Relaxed structures: InSe

In InSe, every Se atom was replaced by N or S. Each began in the structure of InSe, and the atoms and the lattice relaxed within its symmetry.

InS (Fm-3m), unstable to distortion according to a learned potential, relaxed in PBEsol (Quantum ESPRESSO):
{"group": "Fm-3m", "cell": {"a": 5.581}, "sites": [["In", "4a", 0, 0, 0], ["S", "4b", 0, 0, 0.5]]}

InS (Fm-3m), held on the lattice of InSe, relaxed in PBEsol (Quantum ESPRESSO):
{"group": "Fm-3m", "cell": {"a": 5.803}, "sites": [["In", "4a", 0, 0, 0], ["S", "4b", 0, 0, 0.5]]}
